Computed properties of Nb4GaC2 (R-3m)

The starting structure is a calculated one from the Alexandria database (agm003454471).

r2SCAN: meta-GGA DFT (our DFT code), gave the structure
PBEsol: plane-wave DFT (our DFT code), relaxed for itself
PET-MAD-S 1.6: machine-learned potential, relaxed for itself

Computing times, on virtual CPUs of a shared AMD EPYC server
Method | k-points | One run
r2SCAN (our DFT code) | 14×14×14 | 2 min on 1 CPU
r2SCAN (VASP) | 14×14×14 | not given
PBEsol (our DFT code) | 14×14×14 | 78 s on 1 CPU
r2SCAN (our DFT code, second run) | 14×14×14 | 68 s on 1 CPU
HSE06 (our DFT code) | 11×11×11 | 55 s on 16 CPUs
PET-MAD-S 1.6 | n/a | under 1 s on 1 CPU
PBEsol+DMFT (w2dynamics) | 12×12×12 | not given
One run is the wall time to compute the 7-atom cell from scratch, at fixed geometry with those k-points, plus any analysis of its bands, orbitals and charges, which differs between methods. DMFT's k-points and times are for primitive cells, which can have fewer atoms, and one run covers its bands and all the iterations of its loop.

The formation energy's elemental references include diamond-cubic C. The density of states is a broadened average over interpolated bands, and can be 20% or more from the value at the Fermi level itself. The k-mesh alone can make changes of about 3% in the density of states, so its trend here is hardly resolved.

The crystal is trigonal (R-3m). Its primitive cell in POSCAR format:
Nb4GaC2
1.0
1.5693 0 2.7182
-3.1387 0 0
1.5693 -11.7826 -0.9061
C Ga Nb
2 1 4
Direct
0.5699 0.1399 0.7098
0.4301 0.8601 0.2902
0 0 0
0.8689 0.7378 0.6066
0.1311 0.2622 0.3934
0.7286 0.4571 0.1857
0.2714 0.5429 0.8143

At 0 K, PBEsol finds no imaginary vibration at the zone centre.

Property | r2SCAN | PBEsol | PET-MAD-S 1.6
Formation energy (eV/atom) | −0.586 | −0.553 | −0.601
Volume per atom (Å³) | 14.36 | 14.07 | 14.39
Bulk modulus (GPa) | n/a | 204 | 181
Density of states at E_F (states/eV per atom) | 0.40 | 0.41 | n/a
Shear modulus (GPa) | n/a | 102 | 85
Debye temperature from elasticity (K) | n/a | 496 | 455
Highest phonon at Γ (cm⁻¹) | n/a | 648 | 610

It has no band gap in r2SCAN, and the states at the Fermi level are mainly Nb d. It has none in HSE06 either. Dynamical mean-field theory (PBEsol+DMFT in w2dynamics; U = 3 eV and J = 0.48 eV on Nb d) describes the paramagnet at 600 K. Such results depend on U and J. The paramagnet is a Fermi liquid. It has a mass enhancement of 1.1 and no large unscreened d moment.